Relaxed structures: WMoPt4

In WMoPt4, a fraction x of the W atoms was replaced by Cr. Every composition used one cell of 12 atoms with 2 of these sites, and the atoms and the lattice relaxed.

WMoPt4 (P4/mmm), relaxed in r2SCAN-L (VASP):
{"group": "P4/mmm", "cell": {"a": 2.79, "c": 12.033}, "sites": [["Mo", "1d", 0.5, 0.5, 0.5], ["Pt", "2g", 0, 0, 0.341], ["Pt", "2h", 0.5, 0.5, 0.1591], ["W", "1a", 0, 0, 0]]}

CrWMo2Pt8 (I4/mmm), spin-polarized, relaxed in PBEsol (our DFT code):
{"group": "I4/mmm", "cell": {"a": 3.866, "c": 23.636}, "sites": [["Cr", "2a", 0, 0, 0], ["Mo", "4d", 0, 0.5, 0.25], ["Pt", "4e", 0, 0, 0.1687], ["Pt", "4e", 0, 0, 0.3306], ["Pt", "8g", 0, 0.5, 0.0777], ["W", "2b", 0, 0, 0.5]]}

CrWMo2Pt8 (I4/mmm), spin-polarized, relaxed in r2SCAN-L (VASP):
{"group": "I4/mmm", "cell": {"a": 3.923, "c": 23.915}, "sites": [["Cr", "2a", 0, 0, 0], ["Mo", "4d", 0, 0.5, 0.25], ["Pt", "4e", 0, 0, 0.169], ["Pt", "4e", 0, 0, 0.3302], ["Pt", "8g", 0, 0.5, 0.0776], ["W", "2b", 0, 0, 0.5]]}

CrWMo2Pt8 (I4/mmm), spin-polarized, relaxed in HSE06 (our DFT code):
{"group": "I4/mmm", "cell": {"a": 3.878, "c": 23.836}, "sites": [["Cr", "2a", 0, 0, 0], ["Mo", "4d", 0, 0.5, 0.25], ["Pt", "4e", 0, 0, 0.1691], ["Pt", "4e", 0, 0, 0.3299], ["Pt", "8g", 0, 0.5, 0.0789], ["W", "2b", 0, 0, 0.5]]}

CrMoPt4 (P4/mmm), relaxed in r2SCAN (our DFT code):
{"group": "P4/mmm", "cell": {"a": 2.724, "c": 11.797}, "sites": [["Cr", "1a", 0, 0, 0], ["Mo", "1d", 0.5, 0.5, 0.5], ["Pt", "2g", 0, 0, 0.335], ["Pt", "2h", 0.5, 0.5, 0.1495]]}

CrMoPt4 (P4/mmm), relaxed in PBEsol (our DFT code):
{"group": "P4/mmm", "cell": {"a": 2.713, "c": 11.696}, "sites": [["Cr", "1a", 0, 0, 0], ["Mo", "1d", 0.5, 0.5, 0.5], ["Pt", "2g", 0, 0, 0.3347], ["Pt", "2h", 0.5, 0.5, 0.1497]]}

CrMoPt4 (P4/mmm), relaxed in HSE06 (our DFT code):
{"group": "P4/mmm", "cell": {"a": 2.7, "c": 11.833}, "sites": [["Cr", "1a", 0, 0, 0], ["Mo", "1d", 0.5, 0.5, 0.5], ["Pt", "2g", 0, 0, 0.335], ["Pt", "2h", 0.5, 0.5, 0.1506]]}
